Relaxed structures: WMo3Se8

Biaxial strain was applied to WMo3Se8 in the (010) plane. Positive strain is tensile. Indices refer to the conventional cell of the ordered crystal (Imm2). On the hexagonal axes of the simpler crystal in which Mo and W aren't told apart, (010) is of the type {0001}. The atoms and the rest of the lattice relaxed, so that the only stress is the imposed one.

WMo3Se8 (Imm2), relaxed in PBE+D3(BJ) (VASP):
{"group": "Imm2", "cell": {"a": 3.279, "b": 25.474, "c": 5.68}, "sites": [["Mo", "2b", 0, 0.5, 0.6677], ["Mo", "4d", 0, 0.25, 0.3333], ["Se", "4d", 0, 0.066, 0.333], ["Se", "4d", 0, 0.1842, 0.6665], ["Se", "4d", 0, 0.3157, 0.6667], ["Se", "4d", 0, 0.434, 0.3338], ["W", "2a", 0, 0, 0.6657]]}

WMo3Se8 (Imm2), -0.8% biaxial strain in the (010) plane, relaxed in PBE+D3(BJ) (VASP):
{"group": "Imm2", "cell": {"a": 3.253, "b": 25.559, "c": 5.635}, "sites": [["Mo", "2b", 0, 0.5, 0.3324], ["Mo", "4d", 0, 0.25, 0.6667], ["Se", "4d", 0, 0.0662, 0.6671], ["Se", "4d", 0, 0.1841, 0.3335], ["Se", "4d", 0, 0.3159, 0.3333], ["Se", "4d", 0, 0.4339, 0.6661], ["W", "2a", 0, 0, 0.3342]]}

WMo3Se8 (Imm2), +0.8% biaxial strain in the (010) plane, relaxed in PBE+D3(BJ) (VASP):
{"group": "Imm2", "cell": {"a": 3.305, "b": 25.394, "c": 5.726}, "sites": [["Mo", "2b", 0, 0.5, 0.3323], ["Mo", "4d", 0, 0.25, 0.6667], ["Se", "4d", 0, 0.0658, 0.6669], ["Se", "4d", 0, 0.1844, 0.3335], ["Se", "4d", 0, 0.3156, 0.3333], ["Se", "4d", 0, 0.4342, 0.6663], ["W", "2a", 0, 0, 0.3343]]}

WMo3Se8 (Imm2), +1.6% biaxial strain in the (010) plane, relaxed in PBE+D3(BJ) (VASP):
{"group": "Imm2", "cell": {"a": 3.332, "b": 25.316, "c": 5.771}, "sites": [["Mo", "2b", 0, 0.5, 0.6677], ["Mo", "4d", 0, 0.25, 0.3333], ["Se", "4d", 0, 0.0657, 0.3332], ["Se", "4d", 0, 0.1846, 0.6666], ["Se", "4d", 0, 0.3154, 0.6667], ["Se", "4d", 0, 0.4344, 0.3336], ["W", "2a", 0, 0, 0.6656]]}

WMo3Se8 (Imm2), +1.6% biaxial strain in the (010) plane, other dimensions held, relaxed in PBE+D3(BJ) (VASP):
{"group": "Imm2", "cell": {"a": 3.332, "b": 25.474, "c": 5.771}, "sites": [["Mo", "2b", 0, 0.5, 0.6677], ["Mo", "4d", 0, 0.25, 0.3333], ["Se", "4d", 0, 0.0653, 0.3333], ["Se", "4d", 0, 0.1849, 0.6666], ["Se", "4d", 0, 0.3151, 0.6667], ["Se", "4d", 0, 0.4348, 0.3336], ["W", "2a", 0, 0, 0.6656]]}
